Relaxed structures: Sn5ZnO6

Sheets with different numbers of layers were taken from layered Sn5ZnO6, stacked as in the bulk. Each sheet stands free in vacuum, and its atoms and in-plane lattice relaxed.

Sn5ZnO6 (Pm), relaxed in PBE+D3(BJ) (VASP):
{"group": "Pm", "cell": {"a": 6.054, "b": 3.903, "c": 8.943, "beta": 96.55}, "sites": [["O", "1a", 0.0073, 0, 0.9992], ["O", "1a", 0.3134, 0, 0.6547], ["O", "1a", 0.6477, 0, 0.3302], ["O", "1b", 0.1748, 0.5, 0.8282], ["O", "1b", 0.4924, 0.5, 0.4987], ["O", "1b", 0.825, 0.5, 0.1682], ["Sn", "1a", 0.331, 0, 0.9055], ["Sn", "1a", 0.6492, 0, 0.5773], ["Sn", "1a", 0.9846, 0, 0.2484], ["Sn", "1b", 0.1543, 0.5, 0.5795], ["Sn", "1b", 0.4921, 0.5, 0.2476], ["Zn", "1b", 0.9282, 0.5, 0.9624]]}

A sheet of Sn5ZnO6 (Pm), 1 layer, relaxed in r2SCAN+D3(BJ) (VASP):
12
Lattice="3.947 0 0 0 10.9181 0 0 0 15.3724" pbc="T T F"
Sn 0 1.965 6.451
Sn 0 8.953 6.451
Sn 0 5.459 6.642
O 0 0 7.488
O 1.973 1.916 7.534
O 1.973 9.002 7.534
O 1.973 5.459 7.745
Zn 1.973 0 7.935
O 0 3.654 7.871
O 0 7.264 7.871
Sn 1.973 3.595 8.932
Sn 1.973 7.323 8.932

A sheet of Sn5ZnO6 (Pm), 1 layer, relaxed in PBE+D3(BJ) (VASP):
12
Lattice="4.0321 0 0 0 10.9659 0 0 0 15.3724" pbc="T T F"
Sn 0 1.991 6.437
Sn 0 8.975 6.437
Sn 0 5.483 6.658
O 0 0 7.457
O 2.016 1.928 7.508
O 2.016 9.038 7.508
O 2.016 5.483 7.748
Zn 2.016 0 7.905
O 0 3.665 7.911
O 0 7.301 7.911
Sn 2.016 3.604 8.953
Sn 2.016 7.362 8.953

A sheet of Sn5ZnO6 (Pm), 2 layers, relaxed in r2SCAN+D3(BJ) (VASP):
24
Lattice="3.89 0 0 0 11.1142 0 0 0 20.1039" pbc="T T F"
Sn 0 1.909 6.424
Sn 0 9.129 6.401
Sn 0 5.523 6.528
O 0 11.07 7.449
O 1.945 9.149 7.515
O 1.945 1.878 7.551
O 0 3.693 7.739
O 1.945 5.532 7.651
O 0 7.357 7.743
Zn 1.945 11.065 8.013
Sn 1.945 3.647 8.826
Sn 1.945 7.405 8.81
Sn 0 5.492 11.258
Sn 0 9.464 11.279
Sn 0 1.854 11.413
O 0 7.504 12.275
O 1.945 5.533 12.392
O 1.945 9.422 12.369
O 1.945 1.871 12.524
O 0 3.699 12.562
O 0 0.062 12.681
Zn 1.945 7.474 12.72
Sn 1.945 0.014 13.746
Sn 1.945 3.765 13.677

A sheet of Sn5ZnO6 (Pm), 2 layers, relaxed in PBE+D3(BJ) (VASP):
24
Lattice="3.9687 0 0 0 11.1626 0 0 0 20.1039" pbc="T T F"
Sn 0 1.929 6.428
Sn 0 9.172 6.42
Sn 0 5.557 6.538
O 1.984 1.896 7.54
O 1.984 9.198 7.522
O 0 11.129 7.486
O 1.984 5.564 7.648
O 0 3.716 7.768
O 0 7.397 7.786
Zn 1.984 11.127 8.034
Sn 1.984 7.438 8.843
Sn 1.984 3.671 8.851
Sn 0 9.492 11.235
Sn 0 5.505 11.251
Sn 0 1.867 11.385
O 0 7.527 12.277
O 1.984 9.455 12.317
O 1.984 5.549 12.378
O 1.984 1.872 12.486
O 0 3.708 12.585
O 0 0.053 12.66
Zn 1.984 7.503 12.704
Sn 1.984 0.004 13.721
Sn 1.984 3.766 13.685
